Relaxed structures: GeSi3O8

Films of GeSi3O8 were cut with (001) or (010) faces. Each has the bulk's composition, and bare surfaces. Indices refer to the conventional cell of the ordered crystal (Immm). On the tetragonal axes of the simpler crystal in which Si and Ge aren't told apart, (001) is of the type {110} and (010) is of the type {110}. The in-plane lattice was held at the bulk's, and all atoms relaxed.

The (001) surface of GeSi3O8 (Immm), 9.1 Å film, relaxed in PBEsol (Quantum ESPRESSO):
36
Lattice="5.4653 0 0 0 5.9944 0 0 0 21.3498" pbc="T T F"
O 0 2.997 6.526
O 2.733 2.997 6.478
O 1.441 1.131 7.516
O 4.024 1.131 7.516
Si 1.382 2.997 7.497
Si 4.083 2.997 7.497
O 1.441 4.863 7.516
O 4.024 4.863 7.516
Ge 0 0 7.734
Si 2.733 0 7.815
O 0 2.997 8.841
O 2.733 2.997 8.783
O 0 0 9.54
O 2.733 0 9.528
Si 1.351 0 10.675
Si 4.114 0 10.675
O 1.312 1.775 10.675
O 4.153 1.775 10.675
Si 0 2.997 10.675
Ge 2.733 2.997 10.675
O 1.312 4.22 10.675
O 4.153 4.22 10.675
O 0 0 11.81
O 2.733 0 11.821
O 0 2.997 12.509
O 2.733 2.997 12.567
Si 2.733 0 13.535
Ge 0 0 13.616
O 1.441 1.131 13.834
O 4.024 1.131 13.834
O 1.441 4.863 13.834
O 4.024 4.863 13.834
Si 1.382 2.997 13.853
Si 4.083 2.997 13.853
O 0 2.997 14.823
O 2.733 2.997 14.872

The (010) surface of GeSi3O8 (Immm), 9.0 Å film, relaxed in PBEsol (Quantum ESPRESSO):
36
Lattice="5.4653 0 0 0 6.0426 0 0 0 21.3688" pbc="T T F"
O 1.272 0 6.486
O 4.193 0 6.486
Ge 2.733 0 7.489
O 2.733 1.943 7.515
O 2.733 4.1 7.515
Si 0 0 7.581
O 0 1.92 7.599
O 0 4.122 7.599
Si 1.368 3.021 7.805
Si 4.098 3.021 7.805
O 1.319 0 8.885
O 4.146 0 8.885
O 1.441 3.021 9.502
O 4.025 3.021 9.502
Si 1.371 0 10.684
Si 4.095 0 10.684
O 0 1.167 10.684
O 2.733 1.188 10.684
Ge 0 3.021 10.684
Si 2.733 3.021 10.684
O 0 4.876 10.684
O 2.733 4.854 10.684
O 1.441 3.021 11.867
O 4.025 3.021 11.867
O 1.319 0 12.484
O 4.146 0 12.484
Si 1.368 3.021 13.563
Si 4.098 3.021 13.563
Si 0 0 13.788
O 0 1.92 13.769
O 0 4.122 13.769
Ge 2.733 0 13.88
O 2.733 1.943 13.854
O 2.733 4.1 13.854
O 1.272 0 14.883
O 4.193 0 14.883
